Relaxed structures: CdZnPt2F12

In CdZnPt2F12, every Cd atom was replaced by Ca or Hg. Each began in the structure of CdZnPt2F12, and the atoms and the lattice relaxed within its symmetry.

CdZnPt2F12 (P-1), relaxed in PBE (GPAW):
{"group": "P-1", "cell": {"a": 5.194, "b": 5.582, "c": 9.165, "alpha": 74.54, "beta": 89.55, "gamma": 62.33}, "sites": [["Cd", "1c", 0, 0.5, 0], ["F", "2i", 0.0253, 0.7543, 0.1473], ["F", "2i", 0.0504, 0.7489, 0.4487], ["F", "2i", 0.0516, 0.769, 0.7839], ["F", "2i", 0.4269, 0.251, 0.6892], ["F", "2i", 0.4872, 0.2276, 0.0761], ["F", "2i", 0.497, 0.2384, 0.3785], ["Pt", "2i", 0.2376, 0.0092, 0.7354], ["Zn", "1h", 0.5, 0.5, 0.5]]}
